CaBi2SO3 (Cm)

This crystal was derived from CaBi2O4 (C2/m) by replacing 25% of the O by S in an ordered pattern.

Method
The geometry is from r2SCAN (our DFT code, 500 eV cutoff) under symmetry constraints. Single-point runs followed with the hybrid HSE06 (our DFT code). Values from PBEsol (our DFT code) follow a separate relaxation.

Computing times, on virtual CPUs of a shared AMD EPYC server
Method | k-points | One run
r2SCAN (our DFT code) | 8×8×4 | 93 s on 1 CPU
PBEsol (our DFT code) | 8×8×4 | 74 s on 1 CPU
DD-r2SCANH (VASP) | 4×4×2 | not given
HSE06 (our DFT code) | 4×4×2 | 53 s on 1 CPU
One run is the wall time to compute the 7-atom cell from scratch, at fixed geometry with those k-points, plus any analysis of its bands, orbitals and charges, which differs between methods. One run of DD-r2SCANH (VASP) leaves out the run for its permittivity.

The cell's proportions changed by 24% as it relaxed. Spin-orbit coupling is left out of the properties listed below, though the crystal holds Bi. The formation energy's elemental references include the S8 molecule.

Structure
data_CaBi2SO3
_symmetry_space_group_name_H-M 'Cm'
_symmetry_Int_Tables_number 8
_cell_length_a 11.241
_cell_length_b 3.562
_cell_length_c 7.652
_cell_angle_alpha 90
_cell_angle_beta 103.58
_cell_angle_gamma 90
loop_
_atom_site_label
_atom_site_fract_x
_atom_site_fract_y
_atom_site_fract_z
S1 0.8592 0 0.6634
O1 0.1551 0 0.2803
O2 0.636 0 0.9765
O3 0.3612 0 0.0352
Ca1 0.0013 0 0.0215
Bi1 0.7587 0 0.2362
Bi2 0.2285 0 0.7869

Ca has 5 O at 2.30 to 2.41 and 1 S at 2.83 Å.

Stability
At 0 K, r2SCAN finds no imaginary vibration at the zone centre, though the machine-learned potential SevenNet-0 finds it unstable against strain.

Properties
Band gap (eV): r2SCAN gives 2.25, HSE06 gives 2.76, PBEsol gives 1.82
Formation energy (eV/atom): r2SCAN gives −1.588, PBEsol gives −1.506
Volume per atom (Å³): r2SCAN gives 21.27, PBEsol gives 20.55
Mean static permittivity: r2SCAN gives 16.5, PBEsol gives 18.7
Bulk modulus (GPa): PBEsol gives 29
Harmonic-mean electron mass (m_e): r2SCAN gives 0.479, PBEsol gives 0.437

In r2SCAN the gap is indirect; the valence edge is mainly S p and O p.